Relaxed structures: Ga3PSb2

Films of Ga3PSb2 with (100) faces were cut to different thicknesses. Each has the bulk's composition, and bare surfaces. Indices refer to the conventional cell of the ordered crystal (I-4m2). On the cubic axes of the simpler crystal in which P and Sb aren't told apart, (100) is of the type {110}. The in-plane lattice was held at the bulk's, and all atoms relaxed.

The (100) surface of Ga3PSb2 (I-4m2), 4.2 Å film, relaxed in PBE (VASP):
12
Lattice="4.2316 0 0 0 17.9177 0 0 0 15.1158" pbc="T T F"
Sb 0 7.657 5.548
Sb 0 0.792 5.897
Ga 2.116 6.313 6.373
Ga 0 3.254 6.851
Ga 2.116 0.103 7.332
P 2.116 4.278 7.445
P 0 13.237 7.671
Ga 0 9.062 7.783
Ga 2.116 12.213 8.264
Ga 0 15.271 8.743
Sb 2.116 9.751 9.219
Sb 2.116 16.616 9.568

The (100) surface of Ga3PSb2 (I-4m2), 6.3 Å film, relaxed in PBE (VASP):
18
Lattice="4.2316 0 0 0 17.9177 0 0 0 17.2317" pbc="T T F"
Sb 0 1.711 6.151
Sb 0 7.322 6.165
P 0 13.465 6.454
Ga 2.116 0.31 6.862
Ga 2.116 12.32 6.909
Ga 2.116 5.971 6.966
Ga 0 2.909 8.616
P 2.116 4.257 8.616
Ga 0 8.549 8.616
Sb 2.116 10.223 8.616
Ga 0 14.533 8.616
Sb 2.116 16.196 8.616
Ga 2.116 5.971 10.266
Ga 2.116 12.32 10.323
Ga 2.116 0.31 10.37
P 0 13.465 10.778
Sb 0 1.711 11.081
Sb 0 7.322 11.067

The (100) surface of Ga3PSb2 (I-4m2), 8.5 Å film, relaxed in PBE (VASP):
24
Lattice="4.2316 0 0 0 17.9177 0 0 0 19.3475" pbc="T T F"
Sb 0 7.072 6.156
Sb 0 1.855 6.277
P 0 13.56 6.332
Ga 2.116 12.444 6.822
Ga 2.116 0.469 7.022
Ga 2.116 5.903 7.223
Ga 0 8.684 8.324
Sb 2.116 10.309 8.413
Ga 0 14.683 8.44
Sb 2.116 16.296 8.654
Ga 0 2.981 8.75
P 2.116 4.291 8.943
P 0 13.25 10.405
Ga 2.116 11.94 10.597
Sb 0 7.337 10.694
Sb 0 1.35 10.935
Ga 2.116 5.724 10.908
Ga 2.116 17.643 11.024
Ga 0 14.862 12.124
Ga 0 9.428 12.326
Ga 0 3.485 12.526
P 2.116 4.601 13.015
Sb 2.116 10.814 13.071
Sb 2.116 16.031 13.192
